Relaxed structures: Ru7Rh

In Ru7Rh, every Rh atom was replaced by Cu or Ir. Each began in the structure of Ru7Rh, and the atoms and the lattice relaxed within its symmetry.

Ru7Rh (Cmm2), relaxed in r2SCAN (our DFT code):
{"group": "Cmm2", "cell": {"a": 5.406, "b": 8.539, "c": 4.683}, "sites": [["Rh", "2b", 0, 0.5, 0.3333], ["Ru", "2a", 0, 0, 0.3319], ["Ru", "4c", 0.25, 0.25, 0.1664], ["Ru", "4d", 0.2495, 0, 0.8339], ["Ru", "4e", 0, 0.2486, 0.667]]}

Ru7Rh (Cmm2), relaxed in PBEsol (our DFT code):
{"group": "Cmm2", "cell": {"a": 5.381, "b": 8.508, "c": 4.66}, "sites": [["Rh", "2b", 0, 0.5, 0.3333], ["Ru", "2a", 0, 0, 0.3321], ["Ru", "4c", 0.25, 0.25, 0.1664], ["Ru", "4d", 0.2495, 0, 0.8338], ["Ru", "4e", 0, 0.2487, 0.6671]]}

Ru7Rh (Cmm2), relaxed in TM (VASP):
{"group": "Cmm2", "cell": {"a": 5.406, "b": 8.559, "c": 4.682}, "sites": [["Rh", "2b", 0, 0.5, 0.3333], ["Ru", "2a", 0, 0, 0.3321], ["Ru", "4c", 0.25, 0.25, 0.1665], ["Ru", "4d", 0.2496, 0, 0.8338], ["Ru", "4e", 0, 0.2488, 0.667]]}

Ru7Cu (Cmm2), relaxed in PBEsol (our DFT code):
{"group": "Cmm2", "cell": {"a": 5.335, "b": 8.512, "c": 4.635}, "sites": [["Cu", "2b", 0, 0.5, 0.3377], ["Ru", "2a", 0, 0, 0.3314], ["Ru", "4c", 0.25, 0.25, 0.1635], ["Ru", "4d", 0.2447, 0.5, 0.8361], ["Ru", "4e", 0, 0.244, 0.6659]]}

Ru7Ir (Cmm2), relaxed in PBEsol (our DFT code):
{"group": "Cmm2", "cell": {"a": 5.393, "b": 8.52, "c": 4.667}, "sites": [["Ir", "2b", 0, 0.5, 0.3328], ["Ru", "2a", 0, 0, 0.3329], ["Ru", "4c", 0.25, 0.25, 0.1662], ["Ru", "4d", 0.2493, 0, 0.8332], ["Ru", "4e", 0, 0.2494, 0.6677]]}

Ru7Ir (Cmm2), relaxed in TM (VASP):
{"group": "Cmm2", "cell": {"a": 5.414, "b": 8.565, "c": 4.686}, "sites": [["Ir", "2b", 0, 0.5, 0.3328], ["Ru", "2a", 0, 0, 0.3328], ["Ru", "4c", 0.25, 0.25, 0.1665], ["Ru", "4d", 0.2496, 0, 0.8332], ["Ru", "4e", 0, 0.2495, 0.6675]]}
